Crystal record: Sr2Bi2Cu2S4TeSe (Amm2)

Sr2Bi2Cu2S4TeSe was modelled from SrYCuS2Se (Cmcm) by replacing Y by Bi, then replacing 50% of the Se by Te in an ordered pattern.

How was it computed?
The geometry is from r2SCAN (VASP, 500 eV cutoff) under symmetry constraints. Single-point runs followed with the hybrid HSE06 (VASP).

Computing times, on virtual CPUs of a shared Intel Xeon server
Method | k-points | One run
r2SCAN (VASP) | 6×6×2 | not given
r2SCAN (GPAW) | 6×6×2 | 17 min on 8 CPUs
r2SCAN-L (VASP) | 6×6×2 | not given
MN15 (VASP) | 4×4×1 | not given
HSE06 (VASP) | 4×4×1 | not given
One run is the wall time to compute the 12-atom cell from scratch, at fixed geometry with those k-points, plus any analysis of its bands, orbitals and charges, which differs between methods.

A machine-learned potential finds that this structure, once disturbed, distorts and gains at least 13 meV per atom. Spin-orbit coupling is left out of the properties listed below, though the crystal holds Bi and Te. The formation energy's elemental references include the S8 molecule.

Where are the atoms?
data_Sr2Bi2Cu2S4TeSe
_symmetry_space_group_name_H-M 'Amm2'
_symmetry_Int_Tables_number 38
_cell_length_a 11.012
_cell_length_b 4.078
_cell_length_c 13.558
_cell_angle_alpha 90
_cell_angle_beta 90
_cell_angle_gamma 90
loop_
_atom_site_label
_atom_site_fract_x
_atom_site_fract_y
_atom_site_fract_z
S1 0.1684 0 0.3696
S2 0.325 0 0.6323
Cu1 0.5 0 0.533
Cu2 0 0 0.4746
Te1 0.5 0 0.9095
Se1 0 0 0.0902
Sr1 0.5 0 0.2199
Sr2 0 0 0.7668
Bi1 0.2435 0 0.001

What does the calculation predict?
Property | Method and value
Band gap (eV) | r2SCAN gives 1.00, HSE06 gives 1.50
Formation energy (eV/atom) | r2SCAN gives −0.959
Volume per atom (Å³) | r2SCAN gives 25.37
Harmonic-mean electron mass (m_e) | r2SCAN gives 0.313

In r2SCAN the gap is direct; the valence edge is mainly Cu d and Te p. MN15 typically makes a semiconductor's gap 1.1 eV too wide. The hybrid MN15 in the program VASP disagrees on the band gap, giving 2.93 eV.

What is known of its stability?
At 0 K, the machine-learned potential PET-MAD-S 1.6 finds it unstable against strain.